Relaxed structures: AlInSbBi

Biaxial strain was applied to AlInSbBi in the (010) plane. Positive strain is tensile. Indices refer to the conventional cell of the ordered crystal (Pmm2). On the tetragonal axes of the simpler crystal in which Al and In aren't told apart, (010) is of the type {100}. The atoms and the rest of the lattice relaxed, so that the only stress is the imposed one.

AlInSbBi (Pmm2), relaxed in LDA (VASP):
{"group": "Pmm2", "cell": {"a": 4.509, "b": 4.54, "c": 6.379}, "sites": [["Al", "1b", 0, 0.5, 0.2566], ["Bi", "1a", 0, 0, 0.016], ["In", "1c", 0.5, 0, 0.742], ["Sb", "1d", 0.5, 0.5, 0.4853]]}

AlInSbBi (Pmm2), relaxed in vdW-DF2 (VASP):
{"group": "Pmm2", "cell": {"a": 4.723, "b": 4.76, "c": 6.739}, "sites": [["Al", "1b", 0, 0.5, 0.2564], ["Bi", "1a", 0, 0, 0.0194], ["In", "1c", 0.5, 0, 0.7423], ["Sb", "1d", 0.5, 0.5, 0.4819]]}

AlInSbBi (Pmm2), relaxed in HSE06 (VASP):
{"group": "Pmm2", "cell": {"a": 4.545, "b": 4.56, "c": 6.456}, "sites": [["Al", "1b", 0, 0.5, 0.2562], ["Bi", "1a", 0, 0, 0.0166], ["In", "1c", 0.5, 0, 0.7434], ["Sb", "1d", 0.5, 0.5, 0.4837]]}

AlInSbBi (Pmm2), -0.8% biaxial strain in the (010) plane, relaxed in r2SCAN (our DFT code):
{"group": "Pmm2", "cell": {"a": 4.511, "b": 4.602, "c": 6.42}, "sites": [["Al", "1b", 0, 0.5, 0.2551], ["Bi", "1a", 0, 0, 0.0187], ["In", "1c", 0.5, 0, 0.7416], ["Sb", "1d", 0.5, 0.5, 0.4846]]}

AlInSbBi (Pmm2), -0.8% biaxial strain in the (010) plane, relaxed in PBEsol (our DFT code):
{"group": "Pmm2", "cell": {"a": 4.501, "b": 4.593, "c": 6.373}, "sites": [["Al", "1b", 0, 0.5, 0.2552], ["Bi", "1a", 0, 0, 0.0186], ["In", "1c", 0.5, 0, 0.7411], ["Sb", "1d", 0.5, 0.5, 0.4851]]}

AlInSbBi (Pmm2), -0.8% biaxial strain in the (010) plane, relaxed in vdW-DF2 (VASP):
{"group": "Pmm2", "cell": {"a": 4.684, "b": 4.782, "c": 6.685}, "sites": [["Al", "1b", 0, 0.5, 0.2556], ["Bi", "1a", 0, 0, 0.0205], ["In", "1c", 0.5, 0, 0.7412], ["Sb", "1d", 0.5, 0.5, 0.4826]]}

AlInSbBi (Pmm2), -0.8% biaxial strain in the (010) plane, relaxed in HSE06 (VASP):
{"group": "Pmm2", "cell": {"a": 4.51, "b": 4.584, "c": 6.41}, "sites": [["Al", "1b", 0, 0.5, 0.2552], ["Bi", "1a", 0, 0, 0.018], ["In", "1c", 0.5, 0, 0.7421], ["Sb", "1d", 0.5, 0.5, 0.4846]]}

AlInSbBi (Pmm2), -1.6% biaxial strain in the (010) plane, relaxed in r2SCAN (our DFT code):
{"group": "Pmm2", "cell": {"a": 4.475, "b": 4.626, "c": 6.369}, "sites": [["Al", "1b", 0, 0.5, 0.2541], ["Bi", "1a", 0, 0, 0.02], ["In", "1c", 0.5, 0, 0.7404], ["Sb", "1d", 0.5, 0.5, 0.4855]]}

AlInSbBi (Pmm2), -1.6% biaxial strain in the (010) plane, relaxed in PBEsol (our DFT code):
{"group": "Pmm2", "cell": {"a": 4.464, "b": 4.621, "c": 6.322}, "sites": [["Al", "1b", 0, 0.5, 0.254], ["Bi", "1a", 0, 0, 0.0202], ["In", "1c", 0.5, 0, 0.7397], ["Sb", "1d", 0.5, 0.5, 0.4862]]}

AlInSbBi (Pmm2), -1.6% biaxial strain in the (010) plane, relaxed in vdW-DF2 (VASP):
{"group": "Pmm2", "cell": {"a": 4.646, "b": 4.811, "c": 6.631}, "sites": [["Al", "1b", 0, 0.5, 0.2547], ["Bi", "1a", 0, 0, 0.022], ["In", "1c", 0.5, 0, 0.7399], ["Sb", "1d", 0.5, 0.5, 0.4835]]}

AlInSbBi (Pmm2), -1.6% biaxial strain in the (010) plane, relaxed in HSE06 (VASP):
{"group": "Pmm2", "cell": {"a": 4.473, "b": 4.61, "c": 6.358}, "sites": [["Al", "1b", 0, 0.5, 0.2541], ["Bi", "1a", 0, 0, 0.0195], ["In", "1c", 0.5, 0, 0.7408], ["Sb", "1d", 0.5, 0.5, 0.4856]]}

AlInSbBi (Pmm2), -2.4% biaxial strain in the (010) plane, relaxed in r2SCAN (our DFT code):
{"group": "Pmm2", "cell": {"a": 4.438, "b": 4.652, "c": 6.317}, "sites": [["Al", "1b", 0, 0.5, 0.2529], ["Bi", "1a", 0, 0, 0.0215], ["In", "1c", 0.5, 0, 0.7391], ["Sb", "1d", 0.5, 0.5, 0.4865]]}

AlInSbBi (Pmm2), -2.4% biaxial strain in the (010) plane, relaxed in PBEsol (our DFT code):
{"group": "Pmm2", "cell": {"a": 4.428, "b": 4.651, "c": 6.27}, "sites": [["Al", "1b", 0, 0.5, 0.2526], ["Bi", "1a", 0, 0, 0.0219], ["In", "1c", 0.5, 0, 0.7382], ["Sb", "1d", 0.5, 0.5, 0.4873]]}

AlInSbBi (Pmm2), -2.4% biaxial strain in the (010) plane, relaxed in LDA (VASP):
{"group": "Pmm2", "cell": {"a": 4.401, "b": 4.625, "c": 6.225}, "sites": [["Al", "1b", 0, 0.5, 0.2529], ["Bi", "1a", 0, 0, 0.0209], ["In", "1c", 0.5, 0, 0.7377], ["Sb", "1d", 0.5, 0.5, 0.4885]]}

AlInSbBi (Pmm2), -2.4% biaxial strain in the (010) plane, relaxed in vdW-DF2 (VASP):
{"group": "Pmm2", "cell": {"a": 4.608, "b": 4.85, "c": 6.577}, "sites": [["Al", "1b", 0, 0.5, 0.2531], ["Bi", "1a", 0, 0, 0.0237], ["In", "1c", 0.5, 0, 0.7381], ["Sb", "1d", 0.5, 0.5, 0.4851]]}

AlInSbBi (Pmm2), -2.4% biaxial strain in the (010) plane, relaxed in HSE06 (VASP):
{"group": "Pmm2", "cell": {"a": 4.437, "b": 4.637, "c": 6.306}, "sites": [["Al", "1b", 0, 0.5, 0.2529], ["Bi", "1a", 0, 0, 0.021], ["In", "1c", 0.5, 0, 0.7394], ["Sb", "1d", 0.5, 0.5, 0.4866]]}

AlInSbBi (Pmm2), -2.4% biaxial strain in the (010) plane, other dimensions held, relaxed in r2SCAN (our DFT code):
{"group": "Pmm2", "cell": {"a": 4.438, "b": 4.581, "c": 6.317}, "sites": [["Al", "1b", 0, 0.5, 0.254], ["Bi", "1a", 0, 0, 0.0203], ["In", "1c", 0.5, 0, 0.7405], ["Sb", "1d", 0.5, 0.5, 0.4852]]}

AlInSbBi (Pmm2), -2.4% biaxial strain in the (010) plane, other dimensions held, relaxed in PBEsol (our DFT code):
{"group": "Pmm2", "cell": {"a": 4.428, "b": 4.566, "c": 6.27}, "sites": [["Al", "1b", 0, 0.5, 0.2541], ["Bi", "1a", 0, 0, 0.0203], ["In", "1c", 0.5, 0, 0.7399], ["Sb", "1d", 0.5, 0.5, 0.4857]]}

AlInSbBi (Pmm2), -2.4% biaxial strain in the (010) plane, other dimensions held, relaxed in vdW-DF2 (VASP):
{"group": "Pmm2", "cell": {"a": 4.608, "b": 4.761, "c": 6.577}, "sites": [["Al", "1b", 0, 0.5, 0.2546], ["Bi", "1a", 0, 0, 0.0218], ["In", "1c", 0.5, 0, 0.7402], ["Sb", "1d", 0.5, 0.5, 0.4834]]}

AlInSbBi (Pmm2), -2.4% biaxial strain in the (010) plane, other dimensions held, relaxed in HSE06 (VASP):
{"group": "Pmm2", "cell": {"a": 4.437, "b": 4.556, "c": 6.306}, "sites": [["Al", "1b", 0, 0.5, 0.2542], ["Bi", "1a", 0, 0, 0.0196], ["In", "1c", 0.5, 0, 0.741], ["Sb", "1d", 0.5, 0.5, 0.4852]]}
